Relaxed structures: NbRuB

The amount of S in NbRuB was varied, by putting it in place of one B atom (9-fold site) in cells of 27 and 18 atoms. In each cell the atoms and the lattice relaxed.

S substituting for B (9-fold site) in NbRuB (P-62m), 11.1% S, relaxed in PBE (Quantum ESPRESSO):
{"group": "R3", "cell": {"a": 10.896, "c": 9.905}, "sites": [["B", "3a", 0, 0, 0.6675], ["B", "3a", 0, 0, 0.9985], ["B", "9b", 0.004, 0.6703, 0.3335], ["B", "9b", 0.0301, 0.3519, 0.1674], ["Nb", "9b", 0.054, 0.8592, 0.5068], ["Nb", "9b", 0.0576, 0.8634, 0.836], ["Nb", "9b", 0.063, 0.8513, 0.1581], ["Ru", "9b", 0.1619, 0.4121, 0.9799], ["Ru", "9b", 0.1621, 0.4157, 0.3524], ["Ru", "9b", 0.165, 0.4146, 0.6684], ["S", "3a", 0, 0, 0.3269]]}

S substituting for B (9-fold site) in NbRuB (P-62m), 16.7% S, relaxed in PBE (Quantum ESPRESSO):
18
Lattice="3.1458 -0.0101 5.4429 3.1393 -0.0079 -5.4391 -0.0193 6.675 -0.0014" pbc="T T T"
B 3.239 5.005 -5.2
Ru 3.862 0.183 -4.082
Ru 3.888 3.155 -4.098
Nb 1.936 4.957 -3.149
Nb 4.86 4.937 -2.282
Nb 4.945 1.713 -2.114
B 3.132 0.011 -1.808
B 3.106 3.332 -1.808
Ru 0.745 6.541 -1.307
B 6.212 1.647 -0.089
Nb 2.587 1.727 -0.107
Ru 4.708 3.47 0.013
Nb 2.532 4.955 0.016
Ru 4.733 6.509 -0.029
S 3.112 0.009 1.823
B 3.103 3.326 1.824
Nb 4.945 1.724 2.284
Ru 3.854 3.46 4.112
